SrInPb (Pnma)

This crystal was modelled from SrInSn (Pnma; itself made from SrPtIn by substitution) by replacing Sn by Pb.

Method
Structure relaxed by PBEsol in the program GPAW. Also run on that structure: r2SCAN+D3(BJ) (VASP). Relaxed separately: the machine-learned potential MACE-MPA-0.

Computing times, on virtual CPUs of a shared server
Method | k-points | One run
PBEsol (GPAW) | 5×7×4 | 3.5 min on 8 CPUs
r2SCAN+D3(BJ) (VASP) | 5×7×4 | not given
MACE-MPA-0 | n/a | under 1 s on 1 CPU
One run is the wall time to compute the 12-atom cell from scratch, at fixed geometry with those k-points, plus any analysis of its bands, orbitals and charges, which differs between methods.

The density of states is a broadened average over interpolated bands, and can be 20% or more from the value at the Fermi level itself.

Properties
Method | Formation energy (eV/atom) | Volume per atom (Å³) | Bulk modulus (GPa) | Density of states within 0.4 eV of E_F (states/eV per atom)
PBEsol | −0.461 | 30.88 | n/a | 0.40
MACE-MPA-0 | −0.410 | 33.06 | 28 | n/a
r2SCAN+D3(BJ) | n/a | n/a | n/a | 0.36

It has no band gap in PBEsol.

Stability
At 0 K, MACE-MPA-0 finds no imaginary vibration in a supercell of 48 atoms.

Structure
The crystal is orthorhombic (Pnma). Its primitive cell in fractional coordinates:
a, b, c = 7.869, 4.853, 9.705 Å; α, β, γ = 90°, 90°, 90°
Sr 0.984 0.75 0.3081
Sr 0.016 0.25 0.6919
Sr 0.484 0.75 0.1919
Sr 0.516 0.25 0.8081
In 0.3389 0.75 0.5819
In 0.1611 0.25 0.0819
In 0.6611 0.25 0.4181
In 0.8389 0.75 0.9181
Pb 0.7701 0.25 0.0981
Pb 0.2701 0.25 0.4019
Pb 0.7299 0.75 0.5981
Pb 0.2299 0.75 0.9019